Relaxed structures: LaRu2Cd2B

In LaRu2Cd2B, one Ru atom in 8 was replaced by Ag or Ir. All runs used one cell of 24 atoms, in which the atoms and the lattice relaxed.

Ag substituting for Ru in LaRu2Cd2B (P4/mmm), 1 in 8, relaxed in PBEsol:
{"group": "Immm", "cell": {"a": 8.482, "b": 8.569, "c": 11.96}, "sites": [["Ag", "2d", 0, 0.5, 0], ["B", "4g", 0, 0.2382, 0], ["B", "4h", 0, 0.2497, 0.5], ["Cd", "8m", 0.2473, 0, 0.3611], ["Cd", "8m", 0.2493, 0.5, 0.3632], ["La", "8l", 0, 0.2478, 0.2513], ["Ru", "2a", 0, 0, 0], ["Ru", "2b", 0, 0.5, 0.5], ["Ru", "2c", 0, 0, 0.5], ["Ru", "8n", 0.2484, 0.2514, 0]]}

Ir substituting for Ru in LaRu2Cd2B (P4/mmm), 1 in 8, relaxed in PBEsol:
{"group": "Immm", "cell": {"a": 8.493, "b": 8.508, "c": 11.907}, "sites": [["B", "4e", 0.2489, 0, 0], ["B", "4f", 0.25, 0.5, 0], ["Cd", "8l", 0, 0.2486, 0.3617], ["Cd", "8l", 0, 0.2499, 0.1369], ["Ir", "2b", 0, 0.5, 0.5], ["La", "8m", 0.2497, 0.5, 0.2501], ["Ru", "2a", 0, 0, 0], ["Ru", "2c", 0, 0, 0.5], ["Ru", "2d", 0, 0.5, 0], ["Ru", "8n", 0.2491, 0.2494, 0.5]]}
